Crystal record: TaMoSi (Ima2)

The starting structure is a calculated one from the Alexandria database (agm002022395).

Structure relaxed by r2SCAN in our DFT code. Also run on that structure: the hybrid HSE06 (our DFT code). Relaxed separately: PBEsol (our DFT code) and the machine-learned potential PET-OMat-S.

Computing times, on virtual CPUs of a shared AMD EPYC server
Method | k-points | One run
r2SCAN (our DFT code) | 10×10×10 | 94 s on 1 CPU
r2SCAN (GPAW) | 10×10×10 | not given
PBEsol (our DFT code) | 10×10×10 | 60 s on 1 CPU
r2SCAN+SOC (our DFT code) | 10×10×10 | 6.5 min on 2 CPUs
HSE06 (our DFT code) | 10×10×10 | 1.9 min on 8 CPUs
HISS (our DFT code) | 10×10×10 | 1.7 min on 8 CPUs
PET-OMat-S | n/a | under 1 s on 1 CPU
One run is the wall time to compute the 6-atom cell from scratch, at fixed geometry with those k-points, plus any analysis of its bands, orbitals and charges, which differs between methods.

HSE06 tends to make a metal's bands too wide and its moments too large, so a GGA is often nearer to measurement. The density of states is a broadened average over interpolated bands, and can be 20% or more from the value at the Fermi level itself.

data_TaMoSi
_symmetry_space_group_name_H-M 'Ima2'
_symmetry_Int_Tables_number 46
_cell_length_a 5.009
_cell_length_b 6.047
_cell_length_c 6.039
_cell_angle_alpha 90
_cell_angle_beta 90
_cell_angle_gamma 90
loop_
_atom_site_label
_atom_site_fract_x
_atom_site_fract_y
_atom_site_fract_z
Si1 0 0 0.6508
Mo1 0.25 0.1736 0.3236
Ta1 0.25 0.6526 0.4996

Formation energy (eV/atom): r2SCAN gives −0.473, PBEsol gives −0.489, PET-OMat-S gives −0.455
Volume per atom (Å³): r2SCAN gives 15.24, PBEsol gives 15.04, PET-OMat-S gives 15.42
Bulk modulus (GPa): PBEsol gives 240, PET-OMat-S gives 226
Density of states at E_F (states/eV per atom): r2SCAN gives 0.71, HSE06 gives 0.50, PBEsol gives 0.78
Shear modulus (GPa): PBEsol gives 118, PET-OMat-S gives 115
Debye temperature from elasticity (K): PBEsol gives 437, PET-OMat-S gives 433
Highest phonon at Γ (cm⁻¹): PBEsol gives 454, PET-OMat-S gives 439

It has no band gap in r2SCAN, and the states at the Fermi level are mainly Mo d and Ta d. It has none in HSE06 or HISS either.

At 0 K, PBEsol finds no imaginary vibration at the zone centre.